Relaxed structures: NbWAlC

One point defect at a time was put into NbWAlC: C vacancy (next to 6 W); Al-on-C antisite (next to 6 W); Al-on-Nb antisite. The perfect cell has 32 atoms. Its lattice was held, and the atoms relaxed.

NbWAlC (P-3m1), relaxed in r2SCAN:
{"group": "P-3m1", "cell": {"a": 3.058, "c": 13.676}, "sites": [["Al", "2d", "1/3", "2/3", 0.2577], ["C", "1a", 0, 0, 0], ["C", "1b", 0, 0, 0.5], ["Nb", "2d", "1/3", "2/3", 0.9075], ["W", "2d", "1/3", "2/3", 0.587]]}

A neutral C vacancy (next to 6 W) in NbWAlC (P-3m1), 32-atom cell, relaxed in r2SCAN:
{"group": "P-3m1", "cell": {"a": 6.115, "c": 13.676}, "sites": [["Al", "2d", "1/3", "2/3", 0.2606], ["Al", "6i", 0.1665, 0.333, 0.7422], ["C", "1a", 0, 0, 0], ["C", "3e", 0, 0.5, 0], ["C", "3f", 0, 0.5, 0.5], ["Nb", "2d", "1/3", "2/3", 0.9085], ["Nb", "6i", 0.1666, 0.3333, 0.093], ["W", "2d", "1/3", "2/3", 0.5862], ["W", "6i", 0.1566, 0.3131, 0.4185]]}

A neutral C vacancy (next to 6 W) in NbWAlC (P-3m1), 32-atom cell, relaxed in PBEsol:
{"group": "P-3m1", "cell": {"a": 6.091, "c": 13.611}, "sites": [["Al", "2d", "1/3", "2/3", 0.2601], ["Al", "6i", 0.1664, 0.3329, 0.7429], ["C", "1a", 0, 0, 0], ["C", "3e", 0, 0.5, 0], ["C", "3f", 0, 0.5, 0.5], ["Nb", "2d", "1/3", "2/3", 0.909], ["Nb", "6i", 0.1667, 0.3333, 0.0923], ["W", "2d", "1/3", "2/3", 0.586], ["W", "6i", 0.1574, 0.3148, 0.418]]}

A neutral Al-on-C antisite (next to 6 W) in NbWAlC (P-3m1), 32-atom cell, relaxed in r2SCAN:
32
Lattice="6.1153 0 0 -3.0577 5.296 0 0 0 13.6763" pbc="T T T"
C 6.073 0.055 0.011
C 1.506 2.648 0.026
C 4.577 2.646 0.011
Nb 3.043 1.766 1.234
Nb -1.561 4.437 1.221
Nb -0.021 1.791 1.333
Nb 1.526 4.43 1.256
Al -0.093 3.794 3.375
Al 1.564 0.818 3.481
Al 4.539 0.828 3.468
Al 3.149 3.443 3.509
W 0.013 2.111 5.17
W 1.459 4.214 5.534
W 3.116 1.644 5.658
W -1.524 4.372 5.74
Al 5.832 0.472 6.849
C 4.711 2.413 6.849
C 1.531 2.483 6.803
C 0.126 5.203 6.895
W 0.06 3.41 8.04
W 3.075 3.497 7.958
W 1.721 0.834 8.164
W 4.265 1.035 8.528
Al 0.055 1.77 10.231
Al -1.514 4.281 10.189
Al 1.551 4.341 10.217
Al 2.861 1.968 10.323
Nb 1.499 0.884 12.442
Nb 4.559 0.905 12.365
Nb -0.009 3.534 12.464
Nb 3.037 3.561 12.477
C 3.053 0.011 13.672

A neutral Al-on-C antisite (next to 6 W) in NbWAlC (P-3m1), 32-atom cell, relaxed in PBEsol:
32
Lattice="6.091 0 0 -3.0455 5.275 0 0 0 13.611" pbc="T T T"
C 6.049 0.055 0.011
C 1.499 2.637 0.027
C 4.56 2.634 0.011
Nb 3.031 1.76 1.223
Nb -1.555 4.419 1.207
Nb 1.52 4.412 1.24
Nb -0.021 1.783 1.311
Al -0.088 3.766 3.344
Al 4.526 0.825 3.442
Al 1.555 0.818 3.455
Al 3.127 3.439 3.482
W 0.011 2.099 5.153
W 1.448 4.2 5.503
W 3.1 1.643 5.629
W -1.505 4.352 5.71
Al 5.818 0.454 6.816
C 4.688 2.412 6.816
C 1.513 2.471 6.765
C 0.133 5.191 6.868
W 3.058 3.47 7.923
W 0.057 3.403 8.004
W 1.714 0.837 8.129
W 4.252 1.03 8.479
Al 0.051 1.759 10.19
Al -1.512 4.277 10.151
Al 1.544 4.328 10.178
Al 2.857 1.95 10.288
Nb 4.542 0.9 12.321
Nb 1.494 0.881 12.392
Nb -0.01 3.521 12.41
Nb 3.026 3.547 12.425
C 3.042 0.011 13.606

A neutral Al-on-Nb antisite in NbWAlC (P-3m1), 32-atom cell, relaxed in r2SCAN:
{"group": "P3m1", "cell": {"a": 6.115, "c": 13.676}, "sites": [["Al", "1a", 0, 0, 0.087], ["Al", "1a", 0, 0, 0.7424], ["Al", "1c", "2/3", "1/3", 0.2567], ["Al", "3d", 0.1638, 0.3277, 0.258], ["Al", "3d", 0.5001, 0.0002, 0.7424], ["C", "1b", "1/3", "2/3", 0.0013], ["C", "1b", "1/3", "2/3", 0.4997], ["C", "3d", 0.3307, 0.1654, 0.0013], ["C", "3d", 0.3329, 0.1665, 0.5001], ["Nb", "1c", "2/3", "1/3", 0.907], ["Nb", "3d", 0.1668, 0.3336, 0.9084], ["Nb", "3d", 0.5024, 0.0048, 0.0917], ["W", "1a", 0, 0, 0.4123], ["W", "1c", "2/3", "1/3", 0.5871], ["W", "3d", 0.167, 0.3341, 0.587], ["W", "3d", 0.5005, 0.0009, 0.4132]]}

A neutral Al-on-Nb antisite in NbWAlC (P-3m1), 32-atom cell, relaxed in PBEsol:
{"group": "P3m1", "cell": {"a": 6.091, "c": 13.611}, "sites": [["Al", "1a", 0, 0, 0.0872], ["Al", "1a", 0, 0, 0.7432], ["Al", "1c", "2/3", "1/3", 0.2559], ["Al", "3d", 0.1645, 0.3289, 0.2574], ["Al", "3d", 0.5001, 0.0003, 0.7432], ["C", "1b", "1/3", "2/3", 0.0012], ["C", "1b", "1/3", "2/3", 0.4998], ["C", "3d", 0.3306, 0.1653, 0.0011], ["C", "3d", 0.3328, 0.1664, 0.5001], ["Nb", "1c", "2/3", "1/3", 0.9076], ["Nb", "3d", 0.1668, 0.3336, 0.9088], ["Nb", "3d", 0.5023, 0.0045, 0.0909], ["W", "1a", 0, 0, 0.4122], ["W", "1c", "2/3", "1/3", 0.5871], ["W", "3d", 0.167, 0.334, 0.5871], ["W", "3d", 0.5005, 0.0009, 0.4133]]}
